Relaxed structures: CdHg2S2Se

In CdHg2S2Se, a fraction x of the S atoms was replaced by Te. Every composition used one cell of 12 atoms with 4 of these sites, and the atoms and the lattice relaxed.

Cd2Hg4TeS3Se2 (P1), relaxed in PBEsol (our DFT code):
12
Lattice="6.4097 -3.6971 -0.0034 6.4135 3.7037 -0.0019 -0.0029 0.0014 6.998" pbc="T T T"
Hg 10.639 1.207 0.024
Te 8.542 -2.462 2.581
S 10.667 1.225 2.581
Se 6.412 1.25 2.555
Cd 6.217 -1.196 3.458
Hg 10.77 -1.118 3.555
Hg 8.605 2.336 3.558
Se 6.374 -1.216 6.085
S 10.728 -1.191 6.101
S 8.565 2.42 6.103
Hg 2.22 1.193 6.787
Cd 6.418 1.311 6.904

CdHg2TeSSe (P21), relaxed in GAM (VASP):
{"group": "P2_1", "cell": {"a": 7.825, "b": 7.42, "c": 7.838, "beta": 119.88}, "sites": [["Cd", "2a", 0.0301, 0.5043, 0.3531], ["Hg", "2a", 0.3214, 0.5203, 0.0118], ["Hg", "2a", 0.3401, 0.9887, 0.3514], ["S", "2a", 0.3363, 0.6279, 0.3433], ["Se", "2a", 0.0066, 0.1336, 0.3391], ["Te", "2a", 0.3254, 0.129, 0.9988]]}

CdHg2TeSSe (P21), relaxed in r2SCAN+D3(BJ) (our DFT code):
{"group": "P2_1", "cell": {"a": 7.535, "b": 7.155, "c": 7.552, "beta": 119.89}, "sites": [["Cd", "2a", 0.3251, 0.4989, 0.3532], ["Hg", "2a", 0.0104, 0.0145, 0.3518], ["Hg", "2a", 0.311, 0.9739, 0.9891], ["S", "2a", 0.0062, 0.3722, 0.3434], ["Se", "2a", 0.3313, 0.8686, 0.3388], ["Te", "2a", 0.3253, 0.3681, 0.0008]]}

Cd2Hg4Te3SSe2 (P1), relaxed in PBEsol (our DFT code):
12
Lattice="6.6255 -3.821 -0.0033 6.6354 3.8381 -0.0017 -0.0027 0.0016 7.2567" pbc="T T T"
Cd 6.469 1.254 0.002
Te 8.842 -2.488 2.672
Te 11.108 1.249 2.672
Se 6.566 1.276 2.657
Hg 8.76 2.504 3.481
Cd 6.625 -1.127 3.694
Hg 4.492 2.505 3.791
Se 6.635 -1.228 6.325
S 4.468 2.54 6.338
Te 8.802 2.542 6.298
Hg 8.921 -2.418 7.116
Hg 11.13 1.18 7.114

CdHg2Te2Se (Cmc21), relaxed in GAM (VASP):
{"group": "Cmc2_1", "cell": {"a": 14.096, "b": 8.129, "c": 7.718}, "sites": [["Cd", "4a", 0, 0.3508, 0.0121], ["Hg", "8b", 0.1622, 0.1732, 0.4879], ["Se", "4a", 0, 0.3397, 0.3692], ["Te", "8b", 0.1626, 0.1699, 0.8695]]}

CdHg2Te2Se (Cmc21), relaxed in r2SCAN+D3(BJ) (our DFT code):
{"group": "Cmc2_1", "cell": {"a": 13.542, "b": 7.806, "c": 7.413}, "sites": [["Cd", "4a", 0, 0.3513, 0.0139], ["Hg", "8b", 0.1623, 0.1741, 0.4869], ["Se", "4a", 0, 0.3385, 0.3707], ["Te", "8b", 0.1624, 0.1696, 0.8689]]}
